Relaxed structures: Ba4MgZn3Ge4

In Ba4MgZn3Ge4, every Mg atom was replaced by Li, Mn or Ag. Each began in the structure of Ba4MgZn3Ge4, and the atoms and the lattice relaxed within its symmetry.

Ba4MgZn3Ge4 (I-42m), relaxed in BEEF-vdW (VASP):
{"group": "I-42m", "cell": {"a": 6.569, "c": 15.524}, "sites": [["Ba", "8i", 0.2452, 0.2452, 0.6592], ["Ge", "8i", 0.2474, 0.2474, 0.4], ["Mg", "2a", 0, 0, 0], ["Zn", "2b", 0, 0, 0.5], ["Zn", "4c", 0, 0.5, 0]]}

Ba4MgZn3Ge4 (I-42m), relaxed in HSEsol (our DFT code):
{"group": "I-42m", "cell": {"a": 6.402, "c": 15.299}, "sites": [["Ba", "8i", 0.2462, 0.2462, 0.6612], ["Ge", "8i", 0.2454, 0.2454, 0.402], ["Mg", "2a", 0, 0, 0], ["Zn", "2b", 0, 0, 0.5], ["Zn", "4c", 0, 0.5, 0]]}

Ba4MgZn3Ge4 (I-42m), relaxed in optB88-vdW (SIESTA):
{"group": "I-42m", "cell": {"a": 6.484, "c": 15.357}, "sites": [["Ba", "8i", 0.2465, 0.2465, 0.6629], ["Ge", "8i", 0.2466, 0.2466, 0.3992], ["Mg", "2a", 0, 0, 0], ["Zn", "2b", 0, 0, 0.5], ["Zn", "4c", 0, 0.5, 0]]}

Ba4LiZn3Ge4 (I-42m), relaxed in PBEsol (our DFT code):
{"group": "I-42m", "cell": {"a": 6.385, "c": 15.06}, "sites": [["Ba", "8i", 0.2491, 0.2491, 0.1586], ["Ge", "8i", 0.2442, 0.2442, 0.4047], ["Li", "2a", 0, 0, 0], ["Zn", "2b", 0, 0, 0.5], ["Zn", "4c", 0, 0.5, 0]]}

Ba4LiZn3Ge4 (I-42m), relaxed in BEEF-vdW (VASP):
{"group": "I-42m", "cell": {"a": 6.564, "c": 15.399}, "sites": [["Ba", "8i", 0.2497, 0.2497, 0.1566], ["Ge", "8i", 0.2459, 0.2459, 0.4024], ["Li", "2a", 0, 0, 0], ["Zn", "2b", 0, 0, 0.5], ["Zn", "4c", 0, 0.5, 0]]}

Ba4LiZn3Ge4 (I-42m), relaxed in HSEsol (our DFT code):
{"group": "I-42m", "cell": {"a": 6.399, "c": 15.206}, "sites": [["Ba", "8i", 0.2488, 0.2488, 0.158], ["Ge", "8i", 0.2439, 0.2439, 0.4047], ["Li", "2a", 0, 0, 0], ["Zn", "2b", 0, 0, 0.5], ["Zn", "4c", 0, 0.5, 0]]}

Ba4MnZn3Ge4 (I-42m), spin-polarized, relaxed in PBEsol (our DFT code):
{"group": "I-42m", "cell": {"a": 6.293, "c": 15.297}, "sites": [["Ba", "8i", 0.2458, 0.2458, 0.6606], ["Ge", "8i", 0.2457, 0.2457, 0.9071], ["Mn", "2a", 0, 0, 0], ["Zn", "2b", 0, 0, 0.5], ["Zn", "4c", 0, 0.5, 0]]}

Ba4MnZn3Ge4 (I-42m), spin-polarized, relaxed in BEEF-vdW (VASP):
{"group": "I-42m", "cell": {"a": 6.501, "c": 15.547}, "sites": [["Ba", "8i", 0.2453, 0.2453, 0.6586], ["Ge", "8i", 0.2453, 0.2453, 0.904], ["Mn", "2a", 0, 0, 0], ["Zn", "2b", 0, 0, 0.5], ["Zn", "4c", 0, 0.5, 0]]}

Ba4MnZn3Ge4 (I-42m), spin-polarized, relaxed in HSEsol (our DFT code):
{"group": "I-42m", "cell": {"a": 6.351, "c": 15.36}, "sites": [["Ba", "8i", 0.2463, 0.2463, 0.6609], ["Ge", "8i", 0.2499, 0.2499, 0.4044], ["Mn", "2a", 0, 0, 0], ["Zn", "2b", 0, 0, 0.5], ["Zn", "4c", 0, 0.5, 0]]}

Ba4Zn3AgGe4 (I-42m), relaxed in PBEsol (our DFT code):
{"group": "I-42m", "cell": {"a": 6.372, "c": 15.194}, "sites": [["Ag", "2a", 0, 0, 0], ["Ba", "8i", 0.2499, 0.2499, 0.1588], ["Ge", "8i", 0.244, 0.244, 0.4039], ["Zn", "2b", 0, 0, 0.5], ["Zn", "4c", 0, 0.5, 0]]}

Ba4Zn3AgGe4 (I-42m), relaxed in BEEF-vdW (VASP):
{"group": "I-42m", "cell": {"a": 6.583, "c": 15.518}, "sites": [["Ag", "2a", 0, 0, 0], ["Ba", "8i", 0.2495, 0.2495, 0.1563], ["Ge", "8i", 0.2428, 0.2428, 0.4008], ["Zn", "2b", 0, 0, 0.5], ["Zn", "4c", 0, 0.5, 0]]}

Ba4Zn3AgGe4 (I-42m), relaxed in HSE06 (our DFT code):
{"group": "I-42m", "cell": {"a": 6.462, "c": 15.655}, "sites": [["Ag", "2a", 0, 0, 0], ["Ba", "8i", 0.2491, 0.2491, 0.1573], ["Ge", "8i", 0.2432, 0.2432, 0.4038], ["Zn", "2b", 0, 0, 0.5], ["Zn", "4c", 0, 0.5, 0]]}

Ba4Zn3AgGe4 (I-42m), relaxed in HSEsol (our DFT code):
{"group": "I-42m", "cell": {"a": 6.374, "c": 15.402}, "sites": [["Ag", "2a", 0, 0, 0], ["Ba", "8i", 0.2492, 0.2492, 0.1583], ["Ge", "8i", 0.2435, 0.2435, 0.4039], ["Zn", "2b", 0, 0, 0.5], ["Zn", "4c", 0, 0.5, 0]]}

Ba4Zn3AgGe4 (I-42m), relaxed in optB88-vdW (SIESTA):
{"group": "I-42m", "cell": {"a": 6.477, "c": 15.347}, "sites": [["Ag", "2a", 0, 0, 0], ["Ba", "8i", 0.2475, 0.2475, 0.1601], ["Ge", "8i", 0.2422, 0.2422, 0.4002], ["Zn", "2b", 0, 0, 0.5], ["Zn", "4c", 0, 0.5, 0]]}
